Cubic KMgLaTeO6 from first principles

KMgLaTeO6 was built from KMgLaWO6 (F-43m) by replacing W by Te.

Method
The geometry is from PBE (VASP, 520 eV cutoff) under symmetry constraints. Single-point runs followed with the hybrid PBE0@PBE (GPAW). Values from the machine-learned potential PET-OMAD-S+D3(BJ) and r2SCAN (VASP) follow a separate relaxation.

Computing times, on virtual CPUs of a shared server
Method | k-points | One run
PBE (VASP) | 6×6×6 | not given
r2SCAN (VASP) | 6×6×6 | not given
PBE0@PBE (GPAW) | 3×3×3 | 2.6 min on 2 CPUs
PET-OMAD-S+D3(BJ) | n/a | under 1 s on 1 CPU
One run is the wall time to compute the 10-atom cell from scratch, at fixed geometry with those k-points, plus any analysis of its bands, orbitals and charges, which differs between methods.

A machine-learned potential finds that this structure, once disturbed, distorts and gains at least 28 meV per atom. Spin-orbit coupling is left out of the properties listed below, though the crystal holds Te.

Structure
The crystal is cubic (F-43m). Its primitive cell in extended XYZ format, in Å:
10
Lattice="0 3.9935 3.9935 3.9935 0 3.9935 3.9935 3.9935 0" pbc="T T T"
O 2.059 3.993 3.993
O 5.928 3.993 3.993
O 3.993 2.059 3.993
O 3.993 5.928 3.993
O 3.993 3.993 2.059
O 3.993 3.993 5.928
Mg 0 0 0
K 1.997 1.997 1.997
La 5.99 5.99 5.99
Te 3.993 3.993 3.993

Mg has 6 O at 2.06 Å; Te has 6 O at 1.93 Å.

Properties
Property | Method and value
Band gap (eV) | PBE gives 2.26, PBE0@PBE gives 4.81, r2SCAN gives 3.38
Formation energy (eV/atom) | PBE gives −2.151
Volume per atom (Å³) | PBE gives 12.74, PET-OMAD-S+D3(BJ) gives 12.49, r2SCAN gives 12.31
Harmonic-mean electron mass (m_e) | PBE gives 0.389
Highest TO phonon at Γ (cm⁻¹) | PBE gives 761, PET-OMAD-S+D3(BJ) gives 810

In PBE the gap is direct; the valence edge is mainly O p; the conduction edge is mainly Te s and O p.

Stability
At 0 K, PBE finds it unstable, with imaginary vibration at the zone centre (down to 173i cm⁻¹).